Hexagonal Nb2Co3Si from first principles

The starting structure is Materials Project mp-10366.

Method
VASP relaxed the atoms and the lattice in PBE, with PBE PAW potentials (Si, Co, Nb_pv), a 520 eV cutoff, Gaussian smearing of 0.1 eV and 6×6×4 k-points along the computed cell's own vectors. The spins are collinear and spin–orbit coupling is left out, so no moment has an orbital part. An atom's moment is the part within a sphere round it, so the atoms' moments needn't add up to the cell's.

Computing times, on virtual CPUs of a shared Intel Xeon server
Method | k-points | Work | Runs | Total CPU time
PBE (VASP) | 6×6×4 | 1 cell of 12 atoms, relaxed | 6 | 3 h
A total includes any relaxation, mostly from another method's geometry, and further runs for band edges, spin states, other properties or references, whose cells and meshes can differ.

The PBE formation energy is against the pure elements, each relaxed by the same method, and has no fitted corrections. In a test on known compounds, such values lay typically 0.05 eV per atom from measured enthalpies, and over 0.18 in one case of ten. It doesn't show whether the crystal is stable against other compounds.

Results
Net spin moment of the 12-atom cell: PBE gives 0.00 μB
Formation energy: PBE gives −0.455 eV/atom
Volume: PBE gives 12.89 Å³ per atom

In PBE the state given has no atom with a moment of 0.1 μB or more, and no gap or one of under 0.1 eV. Its spins started with sizes of 2.5 μB on Co. The crystal was first relaxed from a start with parallel spins, and two other patterns of signs were then tried at that geometry. Both ended with much the same moments as the first. An order that wasn't tried may lie lower. The relaxation kept the symmetry of the atoms and their starting spins. Any distortions of under 0.02 Å were then averaged out.

Structure
The crystal is hexagonal, P63/mmc (No. 194), with a = 4.864 Å, c = 7.548 Å. These and the sites are of the conventional cell, and the computed one has 12 atoms.

Element | Site | Position | Spin moment in PBE (μB)
Si | 2a | 0, 0, 0 | 0.00
Co | 6h | 0.3397, 0.1698, 1/4 | 0.00
Nb | 4f | 1/3, 2/3, 0.0602 | 0.00